Relaxed structures: B3P2Sb

In B3P2Sb, every B atom was replaced by Al or Ga. Each began in the structure of B3P2Sb, and the atoms and the lattice relaxed within its symmetry.

Al3P2Sb (Imm2), relaxed in LDA (VASP):
{"group": "Imm2", "cell": {"a": 4.003, "b": 12.009, "c": 5.66}, "sites": [["Al", "2a", 0, 0, 0.9616], ["Al", "4d", 0, 0.3197, 0.0186], ["P", "4d", 0, 0.1697, 0.7489], ["Sb", "2b", 0, 0.5, 0.7535]]}
